Relaxed structures: SrF2

The crystal structure of SrF2 was changed from fluorite to Pnma, P63/mmc or rutile. The composition was held, and the atoms and the lattice relaxed within each structure's symmetry.

SrF2 (P63/mmc), unstable to distortion according to a learned potential, relaxed in r2SCAN:
{"group": "P6_3/mmc", "cell": {"a": 4.125, "c": 5.693}, "sites": [["F", "2a", 0, 0, 0], ["F", "2d", "1/3", "2/3", 0.75], ["Sr", "2c", "1/3", "2/3", 0.25]]}

SrF2 (P42/mnm), relaxed in r2SCAN:
{"group": "P4_2/mnm", "cell": {"a": 5.488, "c": 3.868}, "sites": [["F", "4f", 0.1898, 0.8102, 0.5], ["Sr", "2a", 0, 0, 0]]}

SrF2 (P42/mnm), relaxed in PBEsol:
{"group": "P4_2/mnm", "cell": {"a": 5.471, "c": 3.831}, "sites": [["F", "4f", 0.1902, 0.8098, 0.5], ["Sr", "2a", 0, 0, 0]]}
